Relaxed structures: Au6Ag2In

Films of Au6Ag2In were cut with (001) or (100) faces. Each has the bulk's composition, and bare surfaces. Indices refer to the conventional cell of the ordered crystal (C2/m). The in-plane lattice was held at the bulk's, and all atoms relaxed.

The (001) surface of Au6Ag2In (C2/m), 8.2 Å film, relaxed in r2SCAN:
9
Lattice="5.0482 -0.0128 0 -1.7604 3.8435 0 0 0 20.3182" pbc="T T F"
Au 3.956 1.812 6.734
Au 1.491 3.008 7.268
Ag 0.852 0.39 8.064
Au 3.243 1.485 9.41
In 0.826 2.703 10.159
Au 0.17 0.078 10.908
Ag 2.561 1.173 12.254
Au 0.162 2.399 13.05
Au 2.745 3.582 13.584

The (001) surface of Au6Ag2In (C2/m), 8.2 Å film, relaxed in PBEsol:
9
Lattice="5.0085 0 0 -1.737 3.7924 0 0 0 20.3182" pbc="T T F"
Au 4.009 1.836 6.745
Au 1.549 3.004 7.334
Ag 0.865 0.396 8.143
Au 3.252 1.489 9.371
In 0.827 2.673 10.159
Au 0.138 0.063 10.947
Ag 2.525 1.157 12.175
Au 0.104 2.342 12.984
Au 2.653 3.509 13.574

The (100) surface of Au6Ag2In (C2/m), 8.7 Å film, relaxed in r2SCAN:
18
Lattice="4.2275 0 0 0 8.6996 0 0 0 20.3232" pbc="T T F"
Ag 0 5.724 6.557
Au 0 2.866 6.716
Au 0 8.661 6.752
Au 2.114 4.369 7.82
In 2.114 7.207 7.773
Au 2.114 1.447 7.901
Au 0 2.918 9.515
Ag 0 0.063 9.585
Au 0 5.815 9.551
Ag 2.114 4.347 10.738
Au 2.114 1.492 10.808
Au 2.114 7.295 10.772
Au 0 2.963 12.422
Au 0 0.041 12.504
In 0 5.902 12.55
Au 2.114 1.544 13.608
Au 2.114 4.448 13.571
Ag 2.114 7.386 13.767

The (100) surface of Au6Ag2In (C2/m), 8.7 Å film, relaxed in PBEsol:
18
Lattice="4.1713 0 0 0 8.6316 0 0 0 20.3232" pbc="T T F"
Ag 0 5.7 6.602
Au 0 0.005 6.748
Au 0 2.868 6.736
In 2.086 7.176 7.817
Au 2.086 1.457 7.938
Au 2.086 4.342 7.884
Au 0 2.899 9.513
Au 0 5.769 9.535
Ag 0 0.058 9.555
Au 2.086 1.476 10.81
Ag 2.086 4.317 10.768
Au 2.086 7.238 10.789
Au 0 0.034 12.44
Au 0 2.918 12.385
In 0 5.831 12.507
Au 2.086 1.508 13.587
Au 2.086 4.371 13.576
Ag 2.086 7.307 13.721
